Relaxed structures: W3MoO12

In W3MoO12, every Mo atom was replaced by Cr or Se. Each began in the structure of W3MoO12, and the atoms and the lattice relaxed within its symmetry.

W3CrO12 (Pmm2), relaxed in PBE (VASP):
{"group": "Pmm2", "cell": {"a": 5.254, "b": 10.525, "c": 4.048}, "sites": [["Cr", "1c", 0.5, 0, 0.9088], ["O", "1c", 0.5, 0, 0.5202], ["O", "1d", 0.5, 0.5, 0.4945], ["O", "2g", 0, 0.2411, 0.505], ["O", "4i", 0.2487, 0.372, 0.9999], ["O", "4i", 0.2597, 0.1182, 0], ["W", "1d", 0.5, 0.5, 0.9297], ["W", "2g", 0, 0.2416, 0.0687]]}

W3SeO12 (Pmm2), unstable to distortion according to a learned potential, relaxed in PBE (VASP):
{"group": "Pmm2", "cell": {"a": 5.252, "b": 10.51, "c": 4.029}, "sites": [["O", "1c", 0.5, 0, 0.5209], ["O", "1d", 0.5, 0.5, 0.5117], ["O", "2g", 0, 0.2388, 0.5189], ["O", "4i", 0.2473, 0.3713, 0.011], ["O", "4i", 0.2631, 0.1166, 0.0251], ["Se", "1c", 0.5, 0, 0.9213], ["W", "1d", 0.5, 0.5, 0.9502], ["W", "2g", 0, 0.24, 0.9568]]}

W3CrO12 (Pmm2), held on the lattice of W3MoO12, relaxed in PBE (VASP) (doubtful):
{"group": "Pmm2", "cell": {"a": 5.347, "b": 10.7, "c": 4.02}, "sites": [["Cr", "1c", 0.5, 0, 0.9168], ["O", "1c", 0.5, 0, 0.5253], ["O", "1d", 0.5, 0.5, 0.5], ["O", "2g", 0, 0.242, 0.5], ["O", "4i", 0.249, 0.3722, 0], ["O", "4i", 0.2586, 0.1187, 0.0001], ["W", "1d", 0.5, 0.5, 0.94], ["W", "2g", 0, 0.2422, 0.0588]]}
